Relaxed structures: Nb6Zn7

Biaxial strain was applied to Nb6Zn7 in the (0001) plane. Positive strain is tensile. The atoms and the rest of the lattice relaxed, so that the only stress is the imposed one.

Nb6Zn7 (R-3m), relaxed in LDA (VASP):
{"group": "R-3m", "cell": {"a": 4.972, "c": 26.854}, "sites": [["Nb", "6c", 0, 0, 0.165], ["Nb", "6c", 0, 0, 0.3508], ["Nb", "6c", 0, 0, 0.4553], ["Zn", "3a", 0, 0, 0], ["Zn", "18h", 0.005, 0.5025, 0.4086]]}

Nb6Zn7 (R-3m), -1.5% biaxial strain in the (0001) plane, relaxed in LDA (VASP):
{"group": "R-3m", "cell": {"a": 4.897, "c": 27.151}, "sites": [["Nb", "6c", 0, 0, 0.1647], ["Nb", "6c", 0, 0, 0.3508], ["Nb", "6c", 0, 0, 0.4556], ["Zn", "3a", 0, 0, 0], ["Zn", "18h", 0.0046, 0.5023, 0.4084]]}

Nb6Zn7 (R-3m), -3% biaxial strain in the (0001) plane, relaxed in LDA (VASP):
{"group": "R-3m", "cell": {"a": 4.822, "c": 27.471}, "sites": [["Nb", "6c", 0, 0, 0.1643], ["Nb", "6c", 0, 0, 0.3508], ["Nb", "6c", 0, 0, 0.4559], ["Zn", "3a", 0, 0, 0], ["Zn", "18h", 0.0042, 0.5021, 0.4082]]}

Nb6Zn7 (R-3m), -4.5% biaxial strain in the (0001) plane, relaxed in LDA (VASP):
{"group": "R-3m", "cell": {"a": 4.748, "c": 27.831}, "sites": [["Nb", "6c", 0, 0, 0.1639], ["Nb", "6c", 0, 0, 0.3509], ["Nb", "6c", 0, 0, 0.4562], ["Zn", "3a", 0, 0, 0], ["Zn", "18h", 0.0038, 0.5019, 0.4079]]}

Nb6Zn7 (R-3m), -4.5% biaxial strain in the (0001) plane, other dimensions held, relaxed in LDA (VASP):
{"group": "R-3m", "cell": {"a": 4.748, "c": 26.854}, "sites": [["Nb", "6c", 0, 0, 0.1647], ["Nb", "6c", 0, 0, 0.3507], ["Nb", "6c", 0, 0, 0.4557], ["Zn", "3a", 0, 0, 0], ["Zn", "18h", 0.0041, 0.502, 0.4081]]}
